Relaxed structures: WN2

Films of WN2 with (11-20) faces were cut to different thicknesses. Each has the bulk's composition, and bare surfaces. The in-plane lattice was held at the bulk's, and all atoms relaxed.

The (11-20) surface of WN2 (P63/mmc), 4.4 Å film, relaxed in PBEsol (VASP):
18
Lattice="7.7504 0 0 0 5.0323 0 0 0 15.9054" pbc="T T F"
N 0.648 2.441 6.511
N 3.227 2.441 6.511
N 4.523 2.591 6.511
N 7.102 2.591 6.511
W 1.938 1.015 6.634
W 5.813 4.017 6.634
N 4.547 0.056 7.953
N 7.078 0.056 7.953
W 5.813 1.601 7.953
W 1.938 3.432 7.953
N 0.672 4.976 7.953
N 3.203 4.976 7.953
W 1.938 1.015 9.272
W 5.813 4.017 9.272
N 0.648 2.441 9.395
N 3.227 2.441 9.395
N 4.523 2.591 9.395
N 7.102 2.591 9.395

The (11-20) surface of WN2 (P63/mmc), 5.8 Å film, relaxed in PBEsol (VASP):
24
Lattice="7.7504 0 0 0 5.0323 0 0 0 17.3581" pbc="T T F"
N 0.655 2.447 6.522
N 3.22 2.447 6.522
N 4.53 2.586 6.522
N 7.095 2.586 6.522
W 1.938 0.977 6.657
W 5.813 4.055 6.657
W 5.813 1.617 7.897
W 1.938 3.415 7.897
N 0.685 0.031 8.006
N 3.19 0.031 8.006
N 4.56 5.001 8.006
N 7.065 5.001 8.006
N 0.685 2.547 9.352
N 3.19 2.547 9.352
N 4.56 2.485 9.352
N 7.065 2.485 9.352
W 1.938 0.899 9.461
W 5.813 4.134 9.461
W 5.813 1.539 10.701
W 1.938 3.493 10.701
N 4.53 0.07 10.836
N 7.095 0.07 10.836
N 0.655 4.963 10.836
N 3.22 4.963 10.836

The (11-20) surface of WN2 (P63/mmc), 7.3 Å film, relaxed in PBEsol (VASP):
30
Lattice="7.7504 0 0 0 5.0323 0 0 0 18.8108" pbc="T T F"
N 0.658 2.45 6.53
N 3.217 2.45 6.53
N 4.533 2.582 6.53
N 7.093 2.582 6.53
W 1.938 0.968 6.633
W 5.813 4.064 6.633
W 5.813 1.617 7.921
W 1.938 3.416 7.921
N 0.684 0.004 7.976
N 3.191 0.004 7.976
N 4.559 5.028 7.976
N 7.066 5.028 7.976
W 1.938 0.857 9.405
N 4.576 2.475 9.405
N 7.05 2.475 9.405
N 0.701 2.558 9.405
N 3.175 2.558 9.405
W 5.813 4.175 9.405
N 0.684 0.004 10.835
N 3.191 0.004 10.835
N 4.559 5.028 10.835
N 7.066 5.028 10.835
W 5.813 1.617 10.89
W 1.938 3.416 10.89
W 1.938 0.968 12.177
W 5.813 4.064 12.177
N 0.658 2.45 12.28
N 3.217 2.45 12.28
N 4.533 2.582 12.28
N 7.093 2.582 12.28

The (11-20) surface of WN2 (P63/mmc), 8.7 Å film, relaxed in PBEsol (VASP):
36
Lattice="7.7504 0 0 0 5.0323 0 0 0 20.2635" pbc="T T F"
N 0.656 2.443 6.517
N 3.219 2.443 6.517
N 4.531 2.589 6.517
N 7.095 2.589 6.517
W 1.938 0.965 6.643
W 5.813 4.067 6.643
W 5.813 1.62 7.907
W 1.938 3.413 7.907
N 0.685 0.005 7.992
N 3.19 0.005 7.992
N 4.56 5.028 7.992
N 7.066 5.028 7.992
W 1.938 0.859 9.422
N 0.698 2.544 9.38
N 3.178 2.544 9.38
N 4.573 2.488 9.38
N 7.053 2.488 9.38
W 5.813 4.174 9.422
W 5.813 1.657 10.841
W 1.938 3.375 10.841
N 0.698 0.028 10.883
N 3.178 0.028 10.883
N 4.573 5.005 10.883
N 7.053 5.005 10.883
N 0.685 2.521 12.271
N 3.19 2.521 12.271
N 4.56 2.511 12.271
N 7.066 2.511 12.271
W 1.938 0.896 12.356
W 5.813 4.136 12.356
W 5.813 1.551 13.621
W 1.938 3.481 13.621
N 4.531 0.073 13.746
N 7.095 0.073 13.746
N 0.656 4.959 13.746
N 3.219 4.959 13.746
